Relaxed structures: ZrMoS3Te

In ZrMoS3Te, every Zr atom was replaced by Sn or Hf. Each began in the structure of ZrMoS3Te, and the atoms and the lattice relaxed within its symmetry.

ZrMoS3Te (P3m1), spin-polarized, relaxed in r2SCAN+D3(BJ) (our DFT code):
{"group": "P3m1", "cell": {"a": 3.345, "c": 13.159}, "sites": [["Mo", "1c", "2/3", "1/3", 0.7401], ["S", "1a", 0, 0, 0.626], ["S", "1a", 0, 0, 0.8541], ["S", "1c", "2/3", "1/3", 0.3971], ["Te", "1c", "2/3", "1/3", 0.1036], ["Zr", "1a", 0, 0, 0.279]]}

ZrMoS3Te (P3m1), spin-polarized, relaxed in rVV10 (our DFT code):
{"group": "P3m1", "cell": {"a": 3.401, "c": 13.195}, "sites": [["Mo", "1c", "2/3", "1/3", 0.7399], ["S", "1a", 0, 0, 0.6247], ["S", "1a", 0, 0, 0.8552], ["S", "1c", "2/3", "1/3", 0.3976], ["Te", "1c", "2/3", "1/3", 0.1034], ["Zr", "1a", 0, 0, 0.2792]]}

ZrMoS3Te (P3m1), spin-polarized, relaxed in BEEF-vdW (VASP) (doubtful):
{"group": "P3m1", "cell": {"a": 3.393, "c": 13.794}, "sites": [["Mo", "1c", "2/3", "1/3", 0.7422], ["S", "1a", 0, 0, 0.6331], ["S", "1a", 0, 0, 0.8513], ["S", "1c", "2/3", "1/3", 0.3874], ["Te", "1c", "2/3", "1/3", 0.1117], ["Zr", "1a", 0, 0, 0.2744]]}

ZrMoS3Te (P3m1), spin-polarized, relaxed in HSE06+D3(BJ) (our DFT code):
{"group": "P3m1", "cell": {"a": 3.265, "c": 12.711}, "sites": [["Mo", "1c", "2/3", "1/3", 0.7406], ["S", "1a", 0, 0, 0.6223], ["S", "1a", 0, 0, 0.8587], ["S", "1c", "2/3", "1/3", 0.4029], ["Te", "1c", "2/3", "1/3", 0.0965], ["Zr", "1a", 0, 0, 0.279]]}

SnMoS3Te (P3m1), unstable to distortion according to a learned potential, relaxed in BEEF-vdW (VASP):
{"group": "P3m1", "cell": {"a": 3.329, "c": 15.852}, "sites": [["Mo", "1c", "2/3", "1/3", 0.7341], ["S", "1a", 0, 0, 0.638], ["S", "1a", 0, 0, 0.8303], ["S", "1c", "2/3", "1/3", 0.4183], ["Sn", "1a", 0, 0, 0.3131], ["Te", "1c", "2/3", "1/3", 0.0663]]}

SnMoS3Te (P3m1), unstable to distortion according to a learned potential, relaxed in HSE06+D3(BJ) (our DFT code):
{"group": "P3m1", "cell": {"a": 3.21, "c": 14.169}, "sites": [["Mo", "1c", "2/3", "1/3", 0.7338], ["S", "1a", 0, 0, 0.6267], ["S", "1a", 0, 0, 0.841], ["S", "1c", "2/3", "1/3", 0.4251], ["Sn", "1a", 0, 0, 0.305], ["Te", "1c", "2/3", "1/3", 0.0683]]}

HfMoS3Te (P3m1), relaxed in BEEF-vdW (VASP):
{"group": "P3m1", "cell": {"a": 3.392, "c": 13.728}, "sites": [["Hf", "1a", 0, 0, 0.2734], ["Mo", "1c", "2/3", "1/3", 0.7428], ["S", "1a", 0, 0, 0.6332], ["S", "1a", 0, 0, 0.8524], ["S", "1c", "2/3", "1/3", 0.3848], ["Te", "1c", "2/3", "1/3", 0.1134]]}
